Computed properties of Pt2CoNi2Al5 (C2/m)

This crystal was derived from Rh2CoNi2Al5 (C2/m; itself made from NiAl by substitution) by replacing Rh by Pt.

Method
Quantum ESPRESSO relaxed the cell in PBEsol, with GBRV 1.5 ultrasoft PBEsol pseudopotentials, cutoffs of 45 Ry for the orbitals and 360 Ry for the density, and Gaussian smearing of 0.1 eV. A copy was also relaxed with the machine-learned potential MACE-MPA-0.

Computing times, on virtual CPUs of a shared server
Method | k-points | One run
PBEsol (Quantum ESPRESSO) | 8×8×6 | 3.9 min on 8 CPUs
revTPSS (VASP) | 8×8×6 | not given
MACE-MPA-0 | n/a | under 1 s on 1 CPU
One run is the wall time to compute the 10-atom cell from scratch, at fixed geometry with those k-points, plus any analysis of its bands, orbitals and charges, which differs between methods.

The density of states is a broadened average over interpolated bands, and can be 20% or more from the value at the Fermi level itself. The properties listed below are for a state with no moment on Co or Ni.

Structure
The crystal is monoclinic (C2/m). Its primitive cell in fractional coordinates:
a, b, c = 6.677, 6.677, 5.119 Å; α, β, γ = 106.54°, 106.54°, 35.79°
Al 0.2992 0.2992 0.7249
Al 0.7008 0.7008 0.2751
Al 0.104 0.104 0.8984
Al 0.5 0.5 0.5
Al 0.896 0.896 0.1016
Co 0.5 0.5 0
Ni 0.3079 0.3079 0.2131
Ni 0.6921 0.6921 0.7869
Pt 0.8966 0.8966 0.6117
Pt 0.1034 0.1034 0.3883

Properties
Property | PBEsol | MACE-MPA-0
Formation energy (eV/atom) | −0.748 | −0.758
Volume per atom (Å³) | 12.73 | 13.08
Bulk modulus (GPa) | n/a | 173
Density of states at E_F (states/eV per atom) | 0.42 | n/a

It has no band gap in PBEsol.

Stability
At 0 K, MACE-MPA-0 finds no imaginary vibration in a supercell of 80 atoms.